La2ZnO2 (I4/mmm)

The starting structure is a calculated one from the Alexandria database (agm002938227).

Method
We optimised the atoms and lattice with plane-wave r2SCAN in our DFT code, keeping the symmetry. For comparison we relaxed it with the hybrid HSE06 (our DFT code).

Computing times, on virtual CPUs of a shared AMD EPYC server
Method | k-points | One run
r2SCAN (our DFT code) | 9×9×9 | 37 s on 1 CPU
mBEEF (VASP) | 9×9×9 | not given
HSE06 (our DFT code) | 7×7×7 | 26 s on 4 CPUs
One run is the wall time to compute the 5-atom cell from scratch, at fixed geometry with those k-points, plus any analysis of its bands, orbitals and charges, which differs between methods.

The plasma energy is the unscreened one, from the bands' slopes on the Fermi surface, which was sampled on a fine grid of its own, and not on the k-mesh. It is not the plasmon's energy, which is shifted by transitions between bands. Among metals that have been measured, Drude fits to optical data mostly come within 10% of such values for simple and noble metals. They are up to about 40% lower for transition metals and their compounds, and lower still for strongly correlated ones. The mean over directions is a root mean square, and can be far from the value in any one direction: here the values in the basal plane and along c differ by a factor of up to 2.4. The resistivity is only the part that phonons cause in a perfect, ordered crystal, by the Boltzmann equation with harmonic phonons and no thermal expansion. In tests, half of 74 compounds measured 1.1 to 2 times r2SCAN's value, or 1.2 to 2.1 times PBEsol's, in part from their defects. A quarter measured more, carbides often several times as much, and a few about a third less than was computed. Oxides are less sure: in IrO₂, both functionals give only about a quarter of a clean crystal's value. The mean over directions is the inverse of the mean conductivity, and is near a polycrystal's value. HSE06 tends to make a metal's bands too wide and its moments too large, so a GGA is often nearer to measurement.

Structure
The crystal is tetragonal (I4/mmm). Its primitive cell in fractional coordinates:
a, b, c = 4.148, 4.148, 7.031 Å; α, β, γ = 107.16°, 72.84°, 90°
O 0.75 0.75 0.5
O 0.25 0.25 0.5
Zn 0 0 0
La 0.3426 0.6574 0.3148
La 0.6574 0.3426 0.6852

Stability
At 0 K, r2SCAN finds no imaginary vibration in a supercell of 135 atoms, though the machine-learned potential SevenNet-l3i5 finds it unstable, with imaginary vibration at the zone centre (down to 48i cm⁻¹).

Properties
Formation energy (eV/atom): r2SCAN gives −2.490, HSE06 gives −2.388
Volume per atom (Å³): r2SCAN gives 21.98, HSE06 gives 22.09
Resistivity from phonons at 300 K (mean over directions), in μΩ cm: r2SCAN gives 71.6
Drude plasma energy (mean over directions), in eV: r2SCAN gives 3.45

It has no band gap in r2SCAN. It has none in HSE06 either. With denser meshes of phonons and over the Fermi surface, r2SCAN gives a resistivity from phonons at 300 K (mean over directions) of 82.6 μΩ cm.